HfBi (P213)

HfBi was modelled from ZrBi (P213) by replacing Zr by Hf.

Method
The geometry is from PBEsol (our DFT code, 420 eV cutoff) under symmetry constraints. Values from the hybrid HSE06 (our DFT code), the machine-learned potential PET-OMAD-S and r2SCAN (our DFT code) follow a separate relaxation.

Computing times, on virtual CPUs of a shared AMD EPYC server
Method | k-points | One run
PBEsol (our DFT code) | 6×6×6 | 46 s on 1 CPU
r2SCAN (our DFT code) | 6×6×6 | 46 s on 1 CPU
mBEEF (VASP) | 6×6×6 | not given
HSE06 (our DFT code) | 5×5×5 | 46 s on 6 CPUs
HSE12 (our DFT code) | 5×5×5 | 58 s on 6 CPUs
PET-OMAD-S | n/a | under 1 s on 1 CPU
One run is the wall time to compute the 8-atom cell from scratch, at fixed geometry with those k-points, plus any analysis of its bands, orbitals and charges, which differs between methods.

HSE06 tends to make a metal's bands too wide and its moments too large, so a GGA is often nearer to measurement. The density of states is a broadened average over interpolated bands, and can be 20% or more from the value at the Fermi level itself.

Structure
The crystal is cubic (P213). Its primitive cell in extended XYZ format, in Å:
8
Lattice="5.7105 0 0 0 5.7105 0 0 0 5.7105" pbc="T T T"
Hf 0.609 0.609 0.609
Hf 2.247 5.102 3.464
Hf 3.464 2.247 5.102
Hf 5.102 3.464 2.247
Bi 2.316 2.316 2.316
Bi 0.539 3.394 5.171
Bi 5.171 0.539 3.394
Bi 3.394 5.171 0.539

Properties
Property | PBEsol | HSE06 | PET-OMAD-S | r2SCAN
Formation energy (eV/atom) | −0.258 | −0.286 | −0.262 | −0.223
Volume per atom (Å³) | 23.28 | 23.73 | 23.35 | 23.87
Bulk modulus (GPa) | 105 | 105 | 100 | 103
Density of states at E_F (states/eV per atom) | 0.45 | 0.36 | n/a | 0.44
Shear modulus (GPa) | 46 | 53 | 33 | 43
Debye temperature from elasticity (K) | 214 | 228 | 180 | 207
Highest phonon at Γ (cm⁻¹) | 158 | 158 | 155 | 155

It has no band gap in PBEsol, and the states at the Fermi level are mainly Hf d. It has none in HSE06 or HSE12 either.

Stability
At 0 K, PBEsol finds no imaginary vibration at the zone centre.